Relaxed structures: Sc3AlN4

Biaxial strain was applied to Sc3AlN4 in the (010) plane. Positive strain is tensile. Indices refer to the conventional cell of the ordered crystal (Pm). The atoms and the rest of the lattice relaxed, so that the only stress is the imposed one.

Sc3AlN4 (Pm), -1% biaxial strain in the (010) plane, relaxed in PBE (VASP):
{"group": "Pm", "cell": {"a": 4.479, "b": 3.621, "c": 6.259, "beta": 90.04}, "sites": [["Al", "1b", 0.0361, 0.5, 0.6644], ["N", "1a", 0.0665, 0, 0.8139], ["N", "1a", 0.5636, 0, 0.1663], ["N", "1b", 0.0652, 0.5, 0.3516], ["N", "1b", 0.5885, 0.5, 0.669], ["Sc", "1a", 0.0574, 0, 0.1672], ["Sc", "1a", 0.5543, 0, 0.8261], ["Sc", "1b", 0.5561, 0.5, 0.3415]]}

Sc3AlN4 (Pm), -2% biaxial strain in the (010) plane, relaxed in PBE (VASP):
{"group": "Pm", "cell": {"a": 4.434, "b": 3.666, "c": 6.196, "beta": 90.04}, "sites": [["Al", "1b", 0.0425, 0.5, 0.6654], ["N", "1a", 0.0645, 0, 0.813], ["N", "1a", 0.5625, 0, 0.1679], ["N", "1b", 0.0638, 0.5, 0.35], ["N", "1b", 0.5813, 0.5, 0.6708], ["Sc", "1a", 0.0587, 0, 0.1688], ["Sc", "1a", 0.5565, 0, 0.8245], ["Sc", "1b", 0.5578, 0.5, 0.3397]]}

Sc3AlN4 (Pm), -3% biaxial strain in the (010) plane, relaxed in PBE (VASP):
{"group": "Pm", "cell": {"a": 4.388, "b": 3.714, "c": 6.133, "beta": 90.04}, "sites": [["Al", "1b", 0.0707, 0.5, 0.6665], ["N", "1a", 0.0594, 0, 0.8119], ["N", "1a", 0.5603, 0, 0.1697], ["N", "1b", 0.0596, 0.5, 0.3482], ["N", "1b", 0.5506, 0.5, 0.6728], ["Sc", "1a", 0.0618, 0, 0.1707], ["Sc", "1a", 0.5629, 0, 0.8228], ["Sc", "1b", 0.5623, 0.5, 0.3375]]}

Sc3AlN4 (Pm), -3% biaxial strain in the (010) plane, other dimensions held, relaxed in PBE (VASP):
{"group": "Pm", "cell": {"a": 4.388, "b": 3.579, "c": 6.133, "beta": 90.04}, "sites": [["Al", "1b", 0.0664, 0.5, 0.6659], ["N", "1a", 0.0599, 0, 0.8131], ["N", "1a", 0.5604, 0, 0.1667], ["N", "1b", 0.0601, 0.5, 0.3511], ["N", "1b", 0.5548, 0.5, 0.6698], ["Sc", "1a", 0.0617, 0, 0.1673], ["Sc", "1a", 0.5623, 0, 0.8259], ["Sc", "1b", 0.562, 0.5, 0.3402]]}
